Relaxed structures: Fe3Ga

In Fe3Ga, one Fe atom in 24 was replaced by Ag or Au. All runs used one cell of 32 atoms, in which the atoms and the lattice relaxed.

Ag substituting for Fe in Fe3Ga (Pm-3m), 1 in 24, spin-polarized, relaxed in r2SCAN:
{"group": "P4/mmm", "cell": {"a": 7.305, "c": 7.39}, "sites": [["Ag", "1a", 0, 0, 0], ["Fe", "1b", 0, 0, 0.5], ["Fe", "1c", 0.5, 0.5, 0], ["Fe", "1d", 0.5, 0.5, 0.5], ["Fe", "2e", 0, 0.5, 0.5], ["Fe", "2f", 0, 0.5, 0], ["Fe", "8s", 0, 0.2561, 0.2564], ["Fe", "8t", 0.2514, 0.5, 0.2492], ["Ga", "4j", 0.2542, 0.2542, 0], ["Ga", "4k", 0.2517, 0.2517, 0.5]]}

Ag substituting for Fe in Fe3Ga (Pm-3m), 1 in 24, spin-polarized, relaxed in PBEsol:
{"group": "P4/mmm", "cell": {"a": 7.211, "c": 7.291}, "sites": [["Ag", "1a", 0, 0, 0], ["Fe", "1b", 0, 0, 0.5], ["Fe", "1c", 0.5, 0.5, 0], ["Fe", "1d", 0.5, 0.5, 0.5], ["Fe", "2e", 0, 0.5, 0.5], ["Fe", "2f", 0, 0.5, 0], ["Fe", "8s", 0, 0.2577, 0.2561], ["Fe", "8t", 0.2523, 0.5, 0.25], ["Ga", "4j", 0.2547, 0.2547, 0], ["Ga", "4k", 0.2514, 0.2514, 0.5]]}

Ag substituting for Fe in Fe3Ga (Pm-3m), 1 in 24, spin-polarized, relaxed in HSE12 (doubtful: the cells may differ in a second way, such as a distortion that only some of them made, so their differences needn't come from the stated change):
{"group": "P4/mmm", "cell": {"a": 7.615, "c": 7.387}, "sites": [["Ag", "1a", 0, 0, 0], ["Fe", "1b", 0, 0, 0.5], ["Fe", "1c", 0.5, 0.5, 0], ["Fe", "1d", 0.5, 0.5, 0.5], ["Fe", "2e", 0, 0.5, 0.5], ["Fe", "2f", 0, 0.5, 0], ["Fe", "8s", 0, 0.2575, 0.2521], ["Fe", "8t", 0.2518, 0.5, 0.2536], ["Ga", "4j", 0.2543, 0.2543, 0], ["Ga", "4k", 0.2471, 0.2471, 0.5]]}

Ag substituting for Fe in Fe3Ga (Pm-3m), 1 in 24, spin-polarized, relaxed in HSE06 (doubtful: the cells may differ in a second way, such as a distortion that only some of them made, so their differences needn't come from the stated change):
{"group": "P4/mmm", "cell": {"a": 7.28, "c": 7.932}, "sites": [["Ag", "1a", 0, 0, 0], ["Fe", "1b", 0, 0, 0.5], ["Fe", "1c", 0.5, 0.5, 0], ["Fe", "1d", 0.5, 0.5, 0.5], ["Fe", "2e", 0, 0.5, 0.5], ["Fe", "2f", 0, 0.5, 0], ["Fe", "8s", 0, 0.256, 0.2561], ["Fe", "8t", 0.2527, 0.5, 0.2481], ["Ga", "4j", 0.2538, 0.2538, 0], ["Ga", "4k", 0.2522, 0.2522, 0.5]]}

Au substituting for Fe in Fe3Ga (Pm-3m), 1 in 24, spin-polarized, relaxed in r2SCAN:
{"group": "P4/mmm", "cell": {"a": 7.324, "c": 7.366}, "sites": [["Au", "1a", 0, 0, 0], ["Fe", "1b", 0, 0, 0.5], ["Fe", "1c", 0.5, 0.5, 0], ["Fe", "1d", 0.5, 0.5, 0.5], ["Fe", "2e", 0, 0.5, 0.5], ["Fe", "2f", 0, 0.5, 0], ["Fe", "8s", 0, 0.2562, 0.2574], ["Fe", "8t", 0.2511, 0.5, 0.2489], ["Ga", "4j", 0.2543, 0.2543, 0], ["Ga", "4k", 0.2522, 0.2522, 0.5]]}

Au substituting for Fe in Fe3Ga (Pm-3m), 1 in 24, spin-polarized, relaxed in PBEsol:
{"group": "P4/mmm", "cell": {"a": 7.223, "c": 7.284}, "sites": [["Au", "1a", 0, 0, 0], ["Fe", "1b", 0, 0, 0.5], ["Fe", "1c", 0.5, 0.5, 0], ["Fe", "1d", 0.5, 0.5, 0.5], ["Fe", "2e", 0, 0.5, 0.5], ["Fe", "2f", 0, 0.5, 0], ["Fe", "8s", 0, 0.2577, 0.2567], ["Fe", "8t", 0.2521, 0.5, 0.2502], ["Ga", "4j", 0.2554, 0.2554, 0], ["Ga", "4k", 0.2516, 0.2516, 0.5]]}

Au substituting for Fe in Fe3Ga (Pm-3m), 1 in 24, spin-polarized, relaxed in HSE12 (doubtful: the cells may differ in a second way, such as a distortion that only some of them made, so their differences needn't come from the stated change):
{"group": "P4/mmm", "cell": {"a": 7.599, "c": 7.427}, "sites": [["Au", "1a", 0, 0, 0], ["Fe", "1b", 0, 0, 0.5], ["Fe", "1c", 0.5, 0.5, 0], ["Fe", "1d", 0.5, 0.5, 0.5], ["Fe", "2e", 0, 0.5, 0.5], ["Fe", "2f", 0, 0.5, 0], ["Fe", "8s", 0, 0.2579, 0.2525], ["Fe", "8t", 0.2512, 0.5, 0.2528], ["Ga", "4j", 0.2535, 0.2535, 0], ["Ga", "4k", 0.2476, 0.2476, 0.5]]}

Au substituting for Fe in Fe3Ga (Pm-3m), 1 in 24, spin-polarized, relaxed in HSE06 (doubtful: the cells may differ in a second way, such as a distortion that only some of them made, so their differences needn't come from the stated change):
{"group": "P4/mmm", "cell": {"a": 7.275, "c": 7.951}, "sites": [["Au", "1a", 0, 0, 0], ["Fe", "1b", 0, 0, 0.5], ["Fe", "1c", 0.5, 0.5, 0], ["Fe", "1d", 0.5, 0.5, 0.5], ["Fe", "2e", 0, 0.5, 0.5], ["Fe", "2f", 0, 0.5, 0], ["Fe", "8s", 0, 0.2557, 0.2573], ["Fe", "8t", 0.2519, 0.5, 0.2478], ["Ga", "4j", 0.2534, 0.2534, 0], ["Ga", "4k", 0.2528, 0.2528, 0.5]]}
